Relaxed structures: ZrMo2O8

In ZrMo2O8, one Zr atom in 4 was replaced by Sc, Hf or Ta. All runs used one cell of 44 atoms, in which the atoms and the lattice relaxed.

Sc substituting for Zr in ZrMo2O8 (C2/m), 1 in 4, spin-polarized, relaxed in r2SCAN+rVV10 (doubtful: the cells may differ in a second way, such as a distortion that only some of them made, so their differences needn't come from the stated change):
{"group": "C2/m", "cell": {"a": 11.195, "b": 11.73, "c": 10.246, "beta": 90.86}, "sites": [["Mo", "4i", 0.1539, 0.5, 0.6648], ["Mo", "4i", 0.154, 0, 0.6671], ["Mo", "8j", 0.1536, 0.2492, 0.1648], ["O", "4i", 0.0873, 0.5, 0.8225], ["O", "4i", 0.0877, 0, 0.8222], ["O", "4i", 0.1942, 0.5, 0.3121], ["O", "4i", 0.1947, 0, 0.3165], ["O", "8j", 0.0877, 0.2499, 0.3229], ["O", "8j", 0.111, 0.1275, 0.0733], ["O", "8j", 0.112, 0.3729, 0.0721], ["O", "8j", 0.1121, 0.3769, 0.5725], ["O", "8j", 0.1123, 0.1238, 0.5742], ["O", "8j", 0.1943, 0.2528, 0.8174], ["Sc", "2a", 0, 0, 0], ["Zr", "2b", 0, 0.5, 0], ["Zr", "4h", 0, 0.249, 0.5]]}

Sc substituting for Zr in ZrMo2O8 (C2/m), 1 in 4, spin-polarized, relaxed in rVV10 (doubtful: the cells may differ in a second way, such as a distortion that only some of them made, so their differences needn't come from the stated change):
{"group": "C2/m", "cell": {"a": 11.35, "b": 11.943, "c": 10.328, "beta": 90.11}, "sites": [["Mo", "4i", 0.1543, 0, 0.3313], ["Mo", "4i", 0.1545, 0.5, 0.3337], ["Mo", "8j", 0.1536, 0.249, 0.8338], ["O", "4i", 0.1059, 0.5, 0.1669], ["O", "4i", 0.1064, 0, 0.1663], ["O", "4i", 0.1932, 0.5, 0.6674], ["O", "4i", 0.1937, 0, 0.6638], ["O", "8j", 0.1019, 0.1261, 0.9142], ["O", "8j", 0.1031, 0.3744, 0.9156], ["O", "8j", 0.1032, 0.1249, 0.4136], ["O", "8j", 0.1035, 0.3756, 0.4158], ["O", "8j", 0.1059, 0.2496, 0.6663], ["O", "8j", 0.1937, 0.2527, 0.1633], ["Sc", "2a", 0, 0, 0], ["Zr", "2b", 0, 0.5, 0], ["Zr", "4h", 0, 0.2492, 0.5]]}

Hf substituting for Zr in ZrMo2O8 (C2/m), 1 in 4, relaxed in r2SCAN+rVV10 (doubtful: the cells may differ in a second way, such as a distortion that only some of them made, so their differences needn't come from the stated change):
{"group": "C2/m", "cell": {"a": 11.269, "b": 11.712, "c": 10.242, "beta": 90.69}, "sites": [["Hf", "2a", 0, 0, 0], ["Mo", "4i", 0.1534, 0, 0.6666], ["Mo", "4i", 0.1537, 0.5, 0.6651], ["Mo", "8j", 0.1532, 0.2492, 0.1647], ["O", "4i", 0.0885, 0.5, 0.8234], ["O", "4i", 0.0888, 0, 0.8253], ["O", "4i", 0.1959, 0, 0.3178], ["O", "4i", 0.1963, 0.5, 0.3172], ["O", "8j", 0.0888, 0.2497, 0.3235], ["O", "8j", 0.11, 0.1256, 0.0737], ["O", "8j", 0.1108, 0.1235, 0.5751], ["O", "8j", 0.1109, 0.3731, 0.0738], ["O", "8j", 0.1112, 0.3764, 0.5737], ["O", "8j", 0.1965, 0.2511, 0.8189], ["Zr", "2b", 0, 0.5, 0], ["Zr", "4h", 0, 0.2498, 0.5]]}

Hf substituting for Zr in ZrMo2O8 (C2/m), 1 in 4, relaxed in rVV10 (doubtful: the cells may differ in a second way, such as a distortion that only some of them made, so their differences needn't come from the stated change):
{"group": "C2/m", "cell": {"a": 11.431, "b": 11.927, "c": 10.319, "beta": 90.07}, "sites": [["Hf", "2a", 0, 0, 0], ["Mo", "4i", 0.1536, 0, 0.3322], ["Mo", "4i", 0.1538, 0.5, 0.3334], ["Mo", "8j", 0.1534, 0.2494, 0.8337], ["O", "4i", 0.1046, 0, 0.1655], ["O", "4i", 0.1047, 0.5, 0.1669], ["O", "4i", 0.1955, 0, 0.6655], ["O", "4i", 0.1958, 0.5, 0.6663], ["O", "8j", 0.1024, 0.1248, 0.9158], ["O", "8j", 0.1029, 0.3742, 0.9156], ["O", "8j", 0.1029, 0.1244, 0.4148], ["O", "8j", 0.1032, 0.3754, 0.4158], ["O", "8j", 0.1048, 0.2496, 0.6669], ["O", "8j", 0.1959, 0.2507, 0.1648], ["Zr", "2b", 0, 0.5, 0], ["Zr", "4h", 0, 0.2498, 0.5]]}

Ta substituting for Zr in ZrMo2O8 (C2/m), 1 in 4, relaxed in r2SCAN+rVV10:
{"group": "C2/m", "cell": {"a": 10.902, "b": 12.018, "c": 9.581, "beta": 94.65}, "sites": [["Mo", "4i", 0.1583, 0.5, 0.3475], ["Mo", "4i", 0.1592, 0, 0.3458], ["Mo", "8j", 0.1578, 0.2473, 0.8531], ["O", "4i", 0.131, 0, 0.1565], ["O", "4i", 0.1437, 0.5, 0.1609], ["O", "4i", 0.1837, 0.5, 0.6248], ["O", "4i", 0.186, 0, 0.6012], ["O", "8j", 0.0861, 0.3762, 0.8936], ["O", "8j", 0.0866, 0.1166, 0.9016], ["O", "8j", 0.0872, 0.3735, 0.3959], ["O", "8j", 0.0896, 0.1291, 0.3916], ["O", "8j", 0.1379, 0.2446, 0.6671], ["O", "8j", 0.1847, 0.2499, 0.1092], ["Ta", "2a", 0, 0, 0], ["Zr", "2b", 0, 0.5, 0], ["Zr", "4h", 0, 0.248, 0.5]]}

Ta substituting for Zr in ZrMo2O8 (C2/m), 1 in 4, relaxed in rVV10 (doubtful: it relaxed to a cell whose proportions differ from the given one's by over 8%):
{"group": "C2/m", "cell": {"a": 11.586, "b": 11.868, "c": 10.243, "beta": 90.27}, "sites": [["Mo", "4i", 0.1519, 0, 0.3281], ["Mo", "4i", 0.1543, 0.5, 0.334], ["Mo", "8j", 0.1516, 0.2466, 0.8357], ["O", "4i", 0.1022, 0, 0.1573], ["O", "4i", 0.1051, 0.5, 0.1664], ["O", "4i", 0.1968, 0, 0.6653], ["O", "4i", 0.1995, 0.5, 0.6698], ["O", "8j", 0.0961, 0.12, 0.9176], ["O", "8j", 0.0998, 0.3724, 0.9148], ["O", "8j", 0.0998, 0.1242, 0.4103], ["O", "8j", 0.1029, 0.375, 0.4162], ["O", "8j", 0.1054, 0.2473, 0.6674], ["O", "8j", 0.1997, 0.2534, 0.1592], ["Ta", "2a", 0, 0, 0], ["Zr", "2b", 0, 0.5, 0], ["Zr", "4h", 0, 0.2499, 0.5]]}
